Relaxed structures: AlCu

In AlCu, every Cu atom was replaced by Co, Ni, Ru or Ir. Each began in the structure of AlCu, and the atoms and the lattice relaxed within its symmetry.

AlIr (Pm-3m), held on the lattice of AlCu, relaxed in PBE (VASP):
{"group": "Pm-3m", "cell": {"a": 2.995}, "sites": [["Al", "1a", 0, 0, 0], ["Ir", "1b", 0.5, 0.5, 0.5]]}
